Relaxed structures: SiGe

A uniaxial stress strained SiGe along [1-100]. Positive strain is tensile. The atoms and the rest of the lattice relaxed, so that the only stress is the imposed one.

SiGe (P63mc), -2% uniaxial strain along [1-100], relaxed in PBE (our DFT code):
{"group": "Cmc2_1", "cell": {"a": 3.963, "b": 6.694, "c": 6.522}, "sites": [["Ge", "4a", 0, 0.3318, 0.0635], ["Si", "4a", 0, 0.3323, 0.4365]]}

SiGe (P63mc), -2% uniaxial strain along [1-100], relaxed in PW91 (VASP):
{"group": "Cmc2_1", "cell": {"a": 3.975, "b": 6.712, "c": 6.541}, "sites": [["Ge", "4a", 0, 0.3318, 0.0635], ["Si", "4a", 0, 0.3323, 0.4365]]}

SiGe (P63mc), -2% uniaxial strain along [1-100], relaxed in r2SCAN (our DFT code):
{"group": "Cmc2_1", "cell": {"a": 3.924, "b": 6.628, "c": 6.465}, "sites": [["Ge", "4a", 0, 0.3318, 0.0636], ["Si", "4a", 0, 0.3324, 0.4364]]}

SiGe (P63mc), -2% uniaxial strain along [1-100], relaxed in LDA (CP2K):
{"group": "Cmc2_1", "cell": {"a": 3.879, "b": 6.551, "c": 6.392}, "sites": [["Ge", "4a", 0, 0.3318, 0.0636], ["Si", "4a", 0, 0.3323, 0.4364]]}

SiGe (P63mc), -1% uniaxial strain along [1-100], relaxed in PBE (our DFT code):
{"group": "Cmc2_1", "cell": {"a": 3.953, "b": 6.762, "c": 6.516}, "sites": [["Ge", "4a", 0, 0.3326, 0.0632], ["Si", "4a", 0, 0.3328, 0.4368]]}

SiGe (P63mc), -1% uniaxial strain along [1-100], relaxed in PW91 (VASP):
{"group": "Cmc2_1", "cell": {"a": 3.964, "b": 6.781, "c": 6.534}, "sites": [["Ge", "4a", 0, 0.3326, 0.0632], ["Si", "4a", 0, 0.3328, 0.4368]]}

SiGe (P63mc), -1% uniaxial strain along [1-100], relaxed in r2SCAN (our DFT code):
{"group": "Cmc2_1", "cell": {"a": 3.914, "b": 6.695, "c": 6.459}, "sites": [["Ge", "4a", 0, 0.3326, 0.0633], ["Si", "4a", 0, 0.3329, 0.4367]]}

SiGe (P63mc), -1% uniaxial strain along [1-100], relaxed in LDA (CP2K):
{"group": "Cmc2_1", "cell": {"a": 3.869, "b": 6.617, "c": 6.386}, "sites": [["Ge", "4a", 0, 0.3326, 0.0633], ["Si", "4a", 0, 0.3329, 0.4367]]}

SiGe (P63mc), +1% uniaxial strain along [1-100], relaxed in PBE (our DFT code):
{"group": "Cmc2_1", "cell": {"a": 3.935, "b": 6.899, "c": 6.502}, "sites": [["Ge", "4a", 0, 0.334, 0.5626], ["Si", "4a", 0, 0.3338, 0.9374]]}

SiGe (P63mc), +1% uniaxial strain along [1-100], relaxed in PW91 (VASP):
{"group": "Cmc2_1", "cell": {"a": 3.945, "b": 6.918, "c": 6.521}, "sites": [["Ge", "4a", 0, 0.334, 0.5626], ["Si", "4a", 0, 0.3338, 0.9374]]}

SiGe (P63mc), +1% uniaxial strain along [1-100], relaxed in r2SCAN (our DFT code):
{"group": "Cmc2_1", "cell": {"a": 3.896, "b": 6.83, "c": 6.446}, "sites": [["Ge", "4a", 0, 0.334, 0.5627], ["Si", "4a", 0, 0.3338, 0.9373]]}

SiGe (P63mc), +1% uniaxial strain along [1-100], relaxed in LDA (CP2K):
{"group": "Cmc2_1", "cell": {"a": 3.85, "b": 6.751, "c": 6.372}, "sites": [["Ge", "4a", 0, 0.334, 0.5627], ["Si", "4a", 0, 0.3338, 0.9373]]}

SiGe (P63mc), +2% uniaxial strain along [1-100], relaxed in PBE (our DFT code):
{"group": "Cmc2_1", "cell": {"a": 3.927, "b": 6.967, "c": 6.496}, "sites": [["Ge", "4a", 0, 0.3346, 0.5623], ["Si", "4a", 0, 0.3342, 0.9377]]}

SiGe (P63mc), +2% uniaxial strain along [1-100], relaxed in PW91 (VASP):
{"group": "Cmc2_1", "cell": {"a": 3.937, "b": 6.986, "c": 6.514}, "sites": [["Ge", "4a", 0, 0.3346, 0.5623], ["Si", "4a", 0, 0.3342, 0.9377]]}

SiGe (P63mc), +2% uniaxial strain along [1-100], relaxed in r2SCAN (our DFT code):
{"group": "Cmc2_1", "cell": {"a": 3.888, "b": 6.898, "c": 6.44}, "sites": [["Ge", "4a", 0, 0.3346, 0.5624], ["Si", "4a", 0, 0.3342, 0.9376]]}

SiGe (P63mc), +2% uniaxial strain along [1-100], relaxed in LDA (CP2K):
{"group": "Cmc2_1", "cell": {"a": 3.842, "b": 6.818, "c": 6.365}, "sites": [["Ge", "4a", 0, 0.3346, 0.5624], ["Si", "4a", 0, 0.3342, 0.9376]]}

SiGe (P63mc), +2% uniaxial strain along [1-100], other dimensions held, relaxed in PBE (our DFT code):
{"group": "Cmc2_1", "cell": {"a": 3.944, "b": 6.967, "c": 6.509}, "sites": [["Ge", "4a", 0, 0.3343, 0.5623], ["Si", "4a", 0, 0.334, 0.9377]]}

SiGe (P63mc), +2% uniaxial strain along [1-100], other dimensions held, relaxed in PW91 (VASP):
{"group": "Cmc2_1", "cell": {"a": 3.954, "b": 6.986, "c": 6.527}, "sites": [["Ge", "4a", 0, 0.3343, 0.5623], ["Si", "4a", 0, 0.334, 0.9377]]}

SiGe (P63mc), +2% uniaxial strain along [1-100], other dimensions held, relaxed in r2SCAN (our DFT code):
{"group": "Cmc2_1", "cell": {"a": 3.905, "b": 6.898, "c": 6.453}, "sites": [["Ge", "4a", 0, 0.3344, 0.5624], ["Si", "4a", 0, 0.334, 0.9376]]}
